Relaxed structures: CuAlF6

In CuAlF6, every Cu atom was replaced by Ag or Au. Each began in the structure of CuAlF6, and the atoms and the lattice relaxed within its symmetry.

CuAlF6 (R-3), spin-polarized, relaxed in SOGGA11 (VASP):
{"group": "R-3", "cell": {"a": 5.194, "c": 13.229}, "sites": [["Al", "3b", 0, 0, 0.5], ["Cu", "3a", 0, 0, 0], ["F", "18f", 0.013, 0.5965, 0.2468]]}

CuAlF6 (R-3), spin-polarized, relaxed in r2SCAN+D3(BJ)-ATM (our DFT code):
{"group": "R-3", "cell": {"a": 4.773, "c": 12.78}, "sites": [["Al", "3b", 0, 0, 0.5], ["Cu", "3a", 0, 0, 0], ["F", "18f", 0.0077, 0.3758, 0.248]]}

CuAlF6 (R-3), spin-polarized, relaxed in HSE06 (our DFT code):
{"group": "R-3", "cell": {"a": 4.908, "c": 12.738}, "sites": [["Al", "3b", 0, 0, 0.5], ["Cu", "3a", 0, 0, 0], ["F", "18f", 0.0069, 0.6084, 0.2483]]}

CuAlF6 (R-3), spin-polarized, relaxed in HISS (our DFT code):
{"group": "R-3", "cell": {"a": 4.9, "c": 12.68}, "sites": [["Al", "3b", 0, 0, 0.5], ["Cu", "3a", 0, 0, 0], ["F", "18f", 0.006, 0.4021, 0.2485]]}

AgAlF6 (R-3), relaxed in SOGGA11 (VASP):
{"group": "R-3", "cell": {"a": 5.41, "c": 14.036}, "sites": [["Ag", "3a", 0, 0, 0], ["Al", "3b", 0, 0, 0.5], ["F", "18f", 0.0338, 0.4087, 0.2414]]}

AgAlF6 (R-3), relaxed in r2SCAN+D3(BJ)-ATM (our DFT code):
{"group": "R-3", "cell": {"a": 4.884, "c": 13.522}, "sites": [["Ag", "3a", 0, 0, 0], ["Al", "3b", 0, 0, 0.5], ["F", "18f", 0.0034, 0.6984, 0.5765]]}

AgAlF6 (R-3), relaxed in HSE06 (our DFT code):
{"group": "R-3", "cell": {"a": 5.096, "c": 13.481}, "sites": [["Ag", "3a", 0, 0, 0], ["Al", "3b", 0, 0, 0.5], ["F", "18f", 0.0227, 0.3964, 0.243]]}

AuAlF6 (R-3), relaxed in SOGGA11 (VASP):
{"group": "R-3", "cell": {"a": 5.408, "c": 13.974}, "sites": [["Al", "3b", 0, 0, 0.5], ["Au", "3a", 0, 0, 0], ["F", "18f", 0.0286, 0.4163, 0.2423]]}

AuAlF6 (R-3), relaxed in r2SCAN+D3(BJ)-ATM (our DFT code):
{"group": "R-3", "cell": {"a": 4.913, "c": 13.662}, "sites": [["Al", "3b", 0, 0, 0.5], ["Au", "3a", 0, 0, 0], ["F", "18f", 0.0007, 0.6987, 0.5758]]}

AuAlF6 (R-3), relaxed in HSE06 (our DFT code):
{"group": "R-3", "cell": {"a": 5.131, "c": 13.645}, "sites": [["Al", "3b", 0, 0, 0.5], ["Au", "3a", 0, 0, 0], ["F", "18f", 0.0258, 0.3976, 0.2424]]}

AuAlF6 (R-3), held on the lattice of CuAlF6, relaxed in r2SCAN (our DFT code):
{"group": "R-3", "cell": {"a": 4.8, "c": 12.782}, "sites": [["Al", "3b", 0, 0, 0.5], ["Au", "3a", 0, 0, 0], ["F", "18f", 0.0115, 0.3735, 0.0888]]}

AuAlF6 (R-3), held on the lattice of CuAlF6, relaxed in PBEsol (our DFT code):
{"group": "R-3", "cell": {"a": 4.843, "c": 12.805}, "sites": [["Al", "3b", 0, 0, 0.5], ["Au", "3a", 0, 0, 0], ["F", "18f", 0.0142, 0.6429, 0.0887]]}

AuAlF6 (R-3), held on the lattice of CuAlF6, relaxed in SOGGA11 (VASP):
{"group": "R-3", "cell": {"a": 5.195, "c": 13.228}, "sites": [["Al", "3b", 0, 0, 0.5], ["Au", "3a", 0, 0, 0], ["F", "18f", 0.017, 0.7181, 0.5772]]}

AuAlF6 (R-3), held on the lattice of CuAlF6, relaxed in r2SCAN+D3(BJ)-ATM (our DFT code):
{"group": "R-3", "cell": {"a": 4.772, "c": 12.782}, "sites": [["Al", "3b", 0, 0, 0.5], ["Au", "3a", 0, 0, 0], ["F", "18f", 0.009, 0.6353, 0.0888]]}

AuAlF6 (R-3), held on the lattice of CuAlF6, relaxed in HSE06 (our DFT code):
{"group": "R-3", "cell": {"a": 4.91, "c": 12.739}, "sites": [["Al", "3b", 0, 0, 0.5], ["Au", "3a", 0, 0, 0], ["F", "18f", 0.0111, 0.3082, 0.4219]]}
